Relaxed structures: Cs2SnCl6

One point defect at a time was put into Cs2SnCl6: Cs vacancy; Sn interstitial; H interstitial. The perfect cell has 36 atoms. Its lattice was held, and the atoms relaxed.

A neutral Cs vacancy in Cs2SnCl6 (Fm-3m), 36-atom cell, spin-polarized, relaxed in PBE:
{"group": "P-43m", "cell": {"a": 10.76}, "sites": [["Cl", "12i", 0.0176, 0.2473, 0.7527], ["Cl", "12i", 0.2454, 0.2454, 0.5223], ["Cs", "1a", 0, 0, 0], ["Cs", "3c", 0, 0.5, 0.5], ["Cs", "3d", 0, 0, 0.5], ["Sn", "4e", 0.2491, 0.2491, 0.7509]]}

A neutral Sn interstitial in Cs2SnCl6 (Fm-3m), 36-atom cell, spin-polarized, relaxed in PBE:
{"group": "P4/mmm", "cell": {"a": 10.76, "c": 10.76}, "sites": [["Cl", "2g", 0, 0, 0.2521], ["Cl", "2h", 0.5, 0.5, 0.2697], ["Cl", "4i", 0, 0.5, 0.2341], ["Cl", "4l", 0, 0.2563, 0], ["Cl", "4m", 0, 0.2425, 0.5], ["Cl", "4n", 0.2342, 0.5, 0], ["Cl", "4o", 0.2697, 0.5, 0.5], ["Cs", "8r", 0.2545, 0.2545, 0.2622], ["Sn", "1a", 0, 0, 0], ["Sn", "1b", 0, 0, 0.5], ["Sn", "1d", 0.5, 0.5, 0.5], ["Sn", "2f", 0, 0.5, 0]]}

A neutral H interstitial in Cs2SnCl6 (Fm-3m), 36-atom cell, relaxed in PBE:
37
Lattice="7.6085 0 -7.6085 -7.6085 0 -7.6085 0 10.76 0" pbc="T T T"
Cl -1.688 10.758 -13.402
Cs 0.008 2.675 -11.394
Cs 0.023 8.01 -11.417
Sn -3.657 5.393 -11.265
Cl -3.735 7.972 -11.344
Cl 2.075 5.328 -9.644
Cl -1.903 5.258 -9.512
Cl 1.807 10.637 -9.296
Cl -1.682 10.721 -9.29
Cl -5.794 10.758 -9.297
Cl -0.054 8.122 -7.663
Cs 3.908 2.64 -7.592
Cs -3.786 2.675 -7.6
Cs -3.809 8.01 -7.586
Cs 4.03 8.077 -7.576
Sn -7.533 0.007 -7.533
Cl 0.123 2.391 -7.485
Cl -7.549 2.481 -7.549
Cl -7.536 8.281 -7.536
Sn 0.064 10.685 -7.545
H 0.899 6.605 -6.709
Cl 1.561 5.644 -6.048
Cl -5.783 0.001 -5.783
Cl 1.8 10.523 -5.809
Cl -1.687 10.637 -5.802
Cl 5.62 5.379 -5.642
Cl -5.532 5.342 -5.532
Cl -2.035 5.328 -5.533
Cl 3.668 2.824 -3.941
Cl -3.78 2.85 -3.78
Sn -3.781 5.334 -3.781
Cl -3.767 7.817 -3.767
Cs 0.017 2.64 -3.701
Cs 0.032 8.077 -3.578
Cl -2.025 5.327 -2.025
Cl 1.966 5.379 -1.989
Cl -1.689 10.752 -1.689
